Relaxed structures: ZrTe

In ZrTe, every Zr atom was replaced by Ti, Lu or Hf. Each began in the structure of ZrTe, and the atoms and the lattice relaxed within its symmetry.

ZrTe (P-6m2), relaxed in GAM (VASP):
{"group": "P-6m2", "cell": {"a": 3.687, "c": 4.038}, "sites": [["Te", "1d", "1/3", "2/3", 0.5], ["Zr", "1a", 0, 0, 0]]}

HfTe (P-6m2), relaxed in GAM (VASP) (doubtful: it relaxed to a cell whose proportions differ from the given one's by over 8%):
{"group": "P-6m2", "cell": {"a": 3.608, "c": 4.054}, "sites": [["Hf", "1a", 0, 0, 0], ["Te", "1d", "1/3", "2/3", 0.5]]}

LuTe (P-6m2), held on the lattice of ZrTe, relaxed in r2SCAN (VASP):
{"group": "P-6m2", "cell": {"a": 3.807, "c": 3.869}, "sites": [["Lu", "1a", 0, 0, 0], ["Te", "1d", "1/3", "2/3", 0.5]]}

LuTe (P-6m2), held on the lattice of ZrTe, relaxed in PBEsol (VASP):
{"group": "P-6m2", "cell": {"a": 3.738, "c": 3.856}, "sites": [["Lu", "1a", 0, 0, 0], ["Te", "1d", "1/3", "2/3", 0.5]]}

LuTe (P-6m2), held on the lattice of ZrTe, relaxed in LDA (GPAW):
{"group": "P-6m2", "cell": {"a": 3.704, "c": 3.813}, "sites": [["Lu", "1a", 0, 0, 0], ["Te", "1d", "1/3", "2/3", 0.5]]}
